Crystal record: SrCa2Ni3O6 (Cmmm)

SrCa2Ni3O6 was built from SrCa2Cu3O6 (Cmmm; itself made from CaCuO2 by substitution) by replacing Cu by Ni.

We optimised the atoms and lattice with plane-wave PBE, keeping the symmetry. We then ran r2SCAN on the result. For comparison we relaxed it with the machine-learned potential MACE-MPA-0.

Computing times, on virtual CPUs of a shared Intel Xeon (Granite Rapids) server
Method | k-points | One run
PBE | 6×6×9 | 2.8 min on 2 CPUs
r2SCAN | 6×6×9 | 2.6 min on 4 CPUs
MACE-MPA-0 | n/a | under 1 s on 1 CPU
One run is the wall time to compute the 12-atom cell from scratch, at fixed geometry with those k-points, plus any analysis of its bands, orbitals and charges, which differs between methods.

The density of states is a broadened average over interpolated bands, and can be 20% or more from the value at the Fermi level itself. PBE often misses the gap of magnetic compounds like this one. Bulk SrCa2Ni3O6 was computed with parallel spins. At its relaxed geometry under PBE, the lower of two antiparallel starts ends within 15 meV per magnetic atom, so the true order is left open.

Formation energy (eV/atom): PBE gives −1.788
Spin moment per atom (μB): PBE gives 0.11, r2SCAN gives 0.21
Volume per atom (Å³): PBE gives 12.12, MACE-MPA-0 gives 12.64
Bulk modulus (GPa): MACE-MPA-0 gives 84
Density of states within 0.4 eV of E_F (states/eV per atom): PBE gives 0.61, r2SCAN gives 0.41

It has no band gap in PBE, and the states at the Fermi level are mainly Ni d and O p.

At 0 K, MACE-MPA-0 finds a vibration that is very soft or unstable.

The crystal is orthorhombic (Cmmm). Its primitive cell in extended XYZ format, in Å:
12
Lattice="2.6957 -8.086 0 2.6958 8.086 0 0 0 3.3369" pbc="T T T"
O 1.39 -1.399 0
O 4.002 -1.398 0
O 4.002 1.399 0
O 1.39 1.398 0
O 1.348 4.043 0
O 1.348 -4.043 0
Ca 2.695 2.712 1.668
Ca 2.696 -2.712 1.668
Ni 2.695 5.382 0
Ni 2.696 0 0
Ni 2.696 -5.382 0
Sr 0 0 1.668